Relaxed structures: GeSeTe

In GeSeTe at 4.5 GPa, every Ge atom was replaced by Zr, Sn or Hf. Each began in the structure of GeSeTe, and the atoms and the lattice relaxed at 4.5 GPa within its symmetry.

GeSeTe (Immm), at 4.5 GPa, relaxed in rVV10:
{"group": "Immm", "cell": {"a": 3.626, "b": 7.452, "c": 12.278}, "sites": [["Ge", "4i", 0, 0, 0.1388], ["Se", "4j", 0, 0.5, 0.2294], ["Te", "4g", 0, 0.2747, 0]]}

ZrSeTe (Immm), at 4.5 GPa, relaxed in rVV10:
{"group": "Immm", "cell": {"a": 3.676, "b": 5.685, "c": 15.214}, "sites": [["Se", "4j", 0, 0.5, 0.2078], ["Te", "4g", 0, 0.2502, 0], ["Zr", "4i", 0, 0, 0.165]]}

ZrSeTe (Immm), at 4.5 GPa, relaxed in r2SCAN+D3(BJ):
{"group": "Immm", "cell": {"a": 3.89, "b": 5.623, "c": 14.571}, "sites": [["Se", "4j", 0, 0.5, 0.2144], ["Te", "4g", 0, 0.2507, 0], ["Zr", "4i", 0, 0, 0.1673]]}

ZrSeTe (Immm), at 4.5 GPa, relaxed in HSE06+D3(BJ):
{"group": "Immm", "cell": {"a": 3.511, "b": 5.496, "c": 14.908}, "sites": [["Se", "4j", 0, 0.5, 0.2055], ["Te", "4g", 0, 0.2507, 0], ["Zr", "4i", 0, 0, 0.1648]]}

SnSeTe (Immm), at 4.5 GPa, relaxed in rVV10:
{"group": "Immm", "cell": {"a": 3.829, "b": 7.619, "c": 12.806}, "sites": [["Se", "4j", 0, 0.5, 0.2204], ["Sn", "4i", 0, 0, 0.1427], ["Te", "4g", 0, 0.2813, 0]]}

SnSeTe (Immm), at 4.5 GPa, relaxed in r2SCAN+D3(BJ):
{"group": "Immm", "cell": {"a": 3.827, "b": 7.567, "c": 12.562}, "sites": [["Se", "4j", 0, 0.5, 0.2255], ["Sn", "4i", 0, 0, 0.141], ["Te", "4g", 0, 0.2756, 0]]}

SnSeTe (Immm), at 4.5 GPa, relaxed in HSE06+D3(BJ):
{"group": "Immm", "cell": {"a": 3.779, "b": 7.455, "c": 12.375}, "sites": [["Se", "4j", 0, 0.5, 0.2228], ["Sn", "4i", 0, 0, 0.142], ["Te", "4g", 0, 0.2767, 0]]}

HfSeTe (Immm), at 4.5 GPa, relaxed in rVV10:
{"group": "Immm", "cell": {"a": 3.924, "b": 7.369, "c": 13.111}, "sites": [["Hf", "4i", 0, 0, 0.1401], ["Se", "4j", 0, 0.5, 0.2377], ["Te", "4g", 0, 0.2726, 0]]}

HfSeTe (Immm), at 4.5 GPa, relaxed in r2SCAN+D3(BJ):
{"group": "Immm", "cell": {"a": 3.925, "b": 7.29, "c": 13.024}, "sites": [["Hf", "4i", 0, 0, 0.1398], ["Se", "4j", 0, 0.5, 0.241], ["Te", "4g", 0, 0.2712, 0]]}

HfSeTe (Immm), at 4.5 GPa, relaxed in HSE06+D3(BJ):
{"group": "Immm", "cell": {"a": 3.845, "b": 7.181, "c": 12.914}, "sites": [["Hf", "4i", 0, 0, 0.141], ["Se", "4j", 0, 0.5, 0.2357], ["Te", "4g", 0, 0.2731, 0]]}
